Trigonal Tl2BiAsSnS6 from first principles

Tl2BiAsSnS6 was built from K2As2SnS6 (P-3) by replacing 50% of the As by Bi in an ordered pattern, then replacing K by Tl.

Structure relaxed by r2SCAN in the program VASP. Also run on that structure: the hybrid HSE06@PBE (GPAW). Relaxed separately: LDA (VASP).

Computing times, on virtual CPUs of a shared server
Method | k-points | One run
r2SCAN (VASP) | 6×6×5 | not given
r2SCAN (GPAW) | 6×6×5 | 18 min on 8 CPUs
LDA (VASP) | 6×6×5 | not given
MS2 (GPAW) | 6×6×5 | 17 min on 8 CPUs
HSE06@PBE (GPAW) | 3×3×3 | 2.3 min on 4 CPUs
One run is the wall time to compute the 11-atom cell from scratch, at fixed geometry with those k-points, plus any analysis of its bands, orbitals and charges, which differs between methods.

The HSE06@PBE k-mesh misses a band edge, which was reached by a step of 0.29 eV along the r2SCAN bands. Spin-orbit coupling is left out of the properties listed below, though the crystal holds Bi and Tl. The formation energy's elemental references include the S8 molecule.

data_Tl2BiAsSnS6
_symmetry_space_group_name_H-M 'P3'
_symmetry_Int_Tables_number 143
_cell_length_a 6.817
_cell_length_b 6.817
_cell_length_c 7.428
_cell_angle_alpha 90
_cell_angle_beta 90
_cell_angle_gamma 120
loop_
_atom_site_label
_atom_site_fract_x
_atom_site_fract_y
_atom_site_fract_z
S1 0.0749 0.3297 0.2229
S2 0.3395 0.2458 0.7998
Tl1 0.3333 0.6667 0.5379
Tl2 0.6667 0.3333 0.4054
Bi1 0.3333 0.6667 0.0172
As1 0.6667 0.3333 0.9501
Sn1 0 0 0.0213

Band gap (eV): r2SCAN gives 1.18, HSE06@PBE gives 1.55, LDA gives 0.66
Formation energy (eV/atom): r2SCAN gives −0.409, LDA gives −0.384
Volume per atom (Å³): r2SCAN gives 27.17, LDA gives 25.02
Harmonic-mean electron mass (m_e): r2SCAN gives 0.410, LDA gives 0.551
Harmonic-mean hole mass (m_e): r2SCAN gives 1.10, LDA gives 0.87

In r2SCAN the gap is indirect; the valence edge is mainly S p; the conduction edge is mainly Sn s and S p.

At 0 K, the machine-learned potential MACE-MPA-0 finds no imaginary vibration in a supercell of 44 atoms.